Relaxed structures: Ag6SnSO8

Biaxial strain was applied to Ag6SnSO8 in the (110) plane. Positive strain is tensile. The atoms and the rest of the lattice relaxed, so that the only stress is the imposed one.

Ag6SnSO8 (I41/amd), relaxed in GAM (VASP):
{"group": "I4_1/amd", "origin": 2, "cell": {"a": 7.484, "c": 19.37}, "sites": [["Ag", "8e", 0, 0.25, 0.1299], ["Ag", "16f", 0.228, 0, 0], ["O", "16h", 0, 0.035, 0.815], ["O", "16h", 0, 0.0877, 0.4193], ["S", "4b", 0, 0.25, 0.375], ["Sn", "4a", 0, 0.25, 0.875]]}

Ag6SnSO8 (I41/amd), -1% biaxial strain in the (110) plane, relaxed in r2SCAN (VASP):
{"group": "Fddd", "origin": 2, "cell": {"a": 9.911, "b": 10.142, "c": 18.393}, "sites": [["Ag", "16g", 0.125, 0.125, 0.3556], ["Ag", "32h", 0.108, 0.3597, 0.2495], ["O", "32h", 0.0102, 0.0095, 0.1843], ["O", "32h", 0.0384, 0.0399, 0.579], ["S", "8b", 0.125, 0.125, 0.625], ["Sn", "8a", 0.125, 0.125, 0.125]]}

Ag6SnSO8 (I41/amd), -1% biaxial strain in the (110) plane, relaxed in PBEsol (VASP):
{"group": "Fddd", "origin": 2, "cell": {"a": 9.804, "b": 10.025, "c": 18.218}, "sites": [["Ag", "16g", 0.125, 0.125, 0.3524], ["Ag", "32h", 0.107, 0.3584, 0.2498], ["O", "32h", 0.0077, 0.0069, 0.1844], ["O", "32h", 0.0369, 0.0384, 0.5782], ["S", "8b", 0.125, 0.125, 0.625], ["Sn", "8a", 0.125, 0.125, 0.125]]}

Ag6SnSO8 (I41/amd), -1% biaxial strain in the (110) plane, relaxed in GAM (VASP):
{"group": "Fddd", "origin": 2, "cell": {"a": 10.477, "b": 10.691, "c": 19.182}, "sites": [["Ag", "16g", 0.125, 0.125, 0.3784], ["Ag", "32h", 0.1132, 0.3647, 0.2492], ["O", "32h", 0.0173, 0.0169, 0.185], ["O", "32h", 0.0431, 0.0445, 0.5804], ["S", "8b", 0.125, 0.125, 0.625], ["Sn", "8a", 0.125, 0.125, 0.125]]}

Ag6SnSO8 (I41/amd), +1% biaxial strain in the (110) plane, relaxed in r2SCAN (VASP):
{"group": "Fddd", "origin": 2, "cell": {"a": 9.89, "b": 10.112, "c": 18.765}, "sites": [["Ag", "16g", 0.125, 0.125, 0.3932], ["Ag", "32h", 0.1077, 0.3597, 0.7495], ["O", "32h", 0.0112, 0.0101, 0.6845], ["O", "32h", 0.0382, 0.0398, 0.0797], ["S", "8a", 0.125, 0.125, 0.125], ["Sn", "8b", 0.125, 0.125, 0.625]]}

Ag6SnSO8 (I41/amd), +1% biaxial strain in the (110) plane, relaxed in PBEsol (VASP):
{"group": "Fddd", "origin": 2, "cell": {"a": 9.782, "b": 10.002, "c": 18.586}, "sites": [["Ag", "16g", 0.125, 0.125, 0.3965], ["Ag", "32h", 0.1066, 0.3584, 0.7497], ["O", "32h", 0.0088, 0.0076, 0.6848], ["O", "32h", 0.0367, 0.0382, 0.0789], ["S", "8a", 0.125, 0.125, 0.125], ["Sn", "8b", 0.125, 0.125, 0.625]]}

Ag6SnSO8 (I41/amd), +1% biaxial strain in the (110) plane, relaxed in GAM (VASP):
{"group": "Fddd", "origin": 2, "cell": {"a": 10.477, "b": 10.688, "c": 19.569}, "sites": [["Ag", "16g", 0.125, 0.125, 0.3685], ["Ag", "32h", 0.1135, 0.3646, 0.7493], ["O", "32h", 0.0181, 0.0178, 0.6851], ["O", "32h", 0.0432, 0.0446, 0.0811], ["S", "8a", 0.125, 0.125, 0.125], ["Sn", "8b", 0.125, 0.125, 0.625]]}

Ag6SnSO8 (I41/amd), +2% biaxial strain in the (110) plane, relaxed in r2SCAN (VASP):
{"group": "Fddd", "origin": 2, "cell": {"a": 9.775, "b": 10.212, "c": 18.95}, "sites": [["Ag", "16g", 0.125, 0.125, 0.3921], ["Ag", "32h", 0.1062, 0.3608, 0.7488], ["O", "32h", 0.0125, 0.01, 0.6847], ["O", "32h", 0.0374, 0.0405, 0.0801], ["S", "8a", 0.125, 0.125, 0.125], ["Sn", "8b", 0.125, 0.125, 0.625]]}

Ag6SnSO8 (I41/amd), +2% biaxial strain in the (110) plane, relaxed in PBEsol (VASP):
{"group": "Fddd", "origin": 2, "cell": {"a": 9.666, "b": 10.101, "c": 18.77}, "sites": [["Ag", "16g", 0.125, 0.125, 0.3955], ["Ag", "32h", 0.1053, 0.3593, 0.7493], ["O", "32h", 0.0102, 0.0076, 0.6851], ["O", "32h", 0.0359, 0.0389, 0.0793], ["S", "8a", 0.125, 0.125, 0.125], ["Sn", "8b", 0.125, 0.125, 0.625]]}

Ag6SnSO8 (I41/amd), +2% biaxial strain in the (110) plane, relaxed in GAM (VASP):
{"group": "Fddd", "origin": 2, "cell": {"a": 10.38, "b": 10.794, "c": 19.763}, "sites": [["Ag", "16g", 0.125, 0.125, 0.3665], ["Ag", "32h", 0.1129, 0.3652, 0.7487], ["O", "32h", 0.0189, 0.0181, 0.6852], ["O", "32h", 0.0426, 0.0453, 0.0814], ["S", "8a", 0.125, 0.125, 0.125], ["Sn", "8b", 0.125, 0.125, 0.625]]}

Ag6SnSO8 (I41/amd), +2% biaxial strain in the (110) plane, other dimensions held, relaxed in r2SCAN (VASP):
{"group": "Fddd", "origin": 2, "cell": {"a": 10.011, "b": 10.212, "c": 18.95}, "sites": [["Ag", "16g", 0.125, 0.125, 0.3893], ["Ag", "32h", 0.1072, 0.3594, 0.7494], ["O", "32h", 0.0131, 0.012, 0.6852], ["O", "32h", 0.0391, 0.0405, 0.0801], ["S", "8a", 0.125, 0.125, 0.125], ["Sn", "8b", 0.125, 0.125, 0.625]]}

Ag6SnSO8 (I41/amd), +2% biaxial strain in the (110) plane, other dimensions held, relaxed in PBEsol (VASP):
{"group": "Fddd", "origin": 2, "cell": {"a": 9.903, "b": 10.101, "c": 18.77}, "sites": [["Ag", "16g", 0.125, 0.125, 0.3935], ["Ag", "32h", 0.106, 0.3578, 0.7496], ["O", "32h", 0.0107, 0.0097, 0.6856], ["O", "32h", 0.0376, 0.039, 0.0793], ["S", "8a", 0.125, 0.125, 0.125], ["Sn", "8b", 0.125, 0.125, 0.625]]}

Ag6SnSO8 (I41/amd), +2% biaxial strain in the (110) plane, other dimensions held, relaxed in GAM (VASP):
{"group": "Fddd", "origin": 2, "cell": {"a": 10.583, "b": 10.794, "c": 19.763}, "sites": [["Ag", "16g", 0.125, 0.125, 0.3612], ["Ag", "32h", 0.1137, 0.3647, 0.7494], ["O", "32h", 0.0197, 0.0194, 0.6855], ["O", "32h", 0.0441, 0.0454, 0.0813], ["S", "8a", 0.125, 0.125, 0.125], ["Sn", "8b", 0.125, 0.125, 0.625]]}
